Computed properties of SnGeSi10 (Pm)

This crystal was built from GeSi5 (P2/m; itself made from Si by substitution) by replacing 50% of the Ge by Sn in an ordered pattern.

PBEsol: plane-wave DFT (GPAW), gave the structure
PBEsol0: hybrid DFT (VASP), at the PBEsol geometry
MACE-MPA-0: machine-learned potential, relaxed for itself

Computing times, on virtual CPUs of a shared server
Method | k-points | One run
PBEsol (GPAW) | 5×7×2 | 4 min on 2 CPUs
r2SCAN (VASP) | 5×7×2 | not given
PBEsol0 (VASP) | 3×4×1 | not given
MACE-MPA-0 | n/a | under 1 s on 1 CPU
One run is the wall time to compute the 12-atom cell from scratch, at fixed geometry with those k-points, plus any analysis of its bands, orbitals and charges, which differs between methods.

The PBEsol0 k-mesh misses a band edge, which was reached by a step of 0.15 eV along the PBEsol bands.

data_SnGeSi10
_symmetry_space_group_name_H-M 'Pm'
_symmetry_Int_Tables_number 6
_cell_length_a 5.537
_cell_length_b 3.921
_cell_length_c 11.78
_cell_angle_alpha 90
_cell_angle_beta 90.07
_cell_angle_gamma 90
loop_
_atom_site_label
_atom_site_fract_x
_atom_site_fract_y
_atom_site_fract_z
Si1 0.4142 0.5 0.5847
Si2 0.8655 0 0.7655
Si3 0.6267 0.5 0.7586
Si4 0.3688 0.5 0.9198
Si5 0.1251 0 0.9226
Si6 0.8698 0 0.0821
Si7 0.6245 0.5 0.0828
Si8 0.3687 0.5 0.2453
Si9 0.1266 0 0.2409
Si10 0.6177 0.5 0.4092
Sn1 0.1264 0 0.5862
Ge1 0.866 0 0.4023

At 0 K, PBEsol finds no imaginary vibration at the zone centre. In PBEsol it is unstable against its elements.

Property | PBEsol | PBEsol0 | MACE-MPA-0
Band gap (eV) | 0.06 | 1.35 | n/a
Formation energy (eV/atom) | 0.044 | n/a | 0.043
Volume per atom (Å³) | 21.31 | n/a | 21.76
Bulk modulus (GPa) | 85 | n/a | 81